Relaxed structures: Zr6AlSb

Biaxial strain was applied to Zr6AlSb in the (001) plane. Positive strain is tensile. Indices refer to the conventional cell of the ordered crystal (C2/m). The atoms and the rest of the lattice relaxed, so that the only stress is the imposed one.

Zr6AlSb (C2/m), -2% biaxial strain in the (001) plane, relaxed in PBEsol (Quantum ESPRESSO):
{"group": "C2/m", "cell": {"a": 10.001, "b": 4.145, "c": 8.856, "beta": 114.87}, "sites": [["Al", "2a", 0, 0, 0], ["Sb", "2c", 0, 0, 0.5], ["Zr", "4i", 0.0015, 0.5, 0.768], ["Zr", "4i", 0.2473, 0.5, 0.1229], ["Zr", "4i", 0.2489, 0.5, 0.6248]]}

Zr6AlSb (C2/m), -1% biaxial strain in the (001) plane, relaxed in PBEsol (Quantum ESPRESSO):
{"group": "C2/m", "cell": {"a": 10.103, "b": 4.188, "c": 8.74, "beta": 114.94}, "sites": [["Al", "2a", 0, 0, 0], ["Sb", "2c", 0, 0, 0.5], ["Zr", "4i", 0.001, 0.5, 0.7659], ["Zr", "4i", 0.2483, 0.5, 0.1241], ["Zr", "4i", 0.2495, 0.5, 0.6248]]}

Zr6AlSb (C2/m), +1% biaxial strain in the (001) plane, relaxed in PBEsol (Quantum ESPRESSO):
{"group": "C2/m", "cell": {"a": 10.307, "b": 4.272, "c": 8.513, "beta": 114.87}, "sites": [["Al", "2a", 0, 0, 0], ["Sb", "2c", 0, 0, 0.5], ["Zr", "4i", 0.0001, 0.5, 0.7612], ["Zr", "4i", 0.2485, 0, 0.3743], ["Zr", "4i", 0.2498, 0, 0.8744]]}

Zr6AlSb (C2/m), +2% biaxial strain in the (001) plane, relaxed in PBEsol (Quantum ESPRESSO):
{"group": "C2/m", "cell": {"a": 10.409, "b": 4.315, "c": 8.413, "beta": 114.85}, "sites": [["Al", "2a", 0, 0, 0], ["Sb", "2c", 0, 0, 0.5], ["Zr", "4i", 0.0002, 0.5, 0.2401], ["Zr", "4i", 0.2474, 0, 0.3738], ["Zr", "4i", 0.2489, 0, 0.8737]]}

Zr6AlSb (C2/m), +2% biaxial strain in the (001) plane, other dimensions held, relaxed in PBEsol (Quantum ESPRESSO):
{"group": "C2/m", "cell": {"a": 10.409, "b": 4.315, "c": 8.651, "beta": 115.32}, "sites": [["Al", "2a", 0, 0, 0], ["Sb", "2c", 0, 0, 0.5], ["Zr", "4i", 0.0001, 0.5, 0.7618], ["Zr", "4i", 0.2487, 0, 0.3745], ["Zr", "4i", 0.2498, 0.5, 0.1256]]}
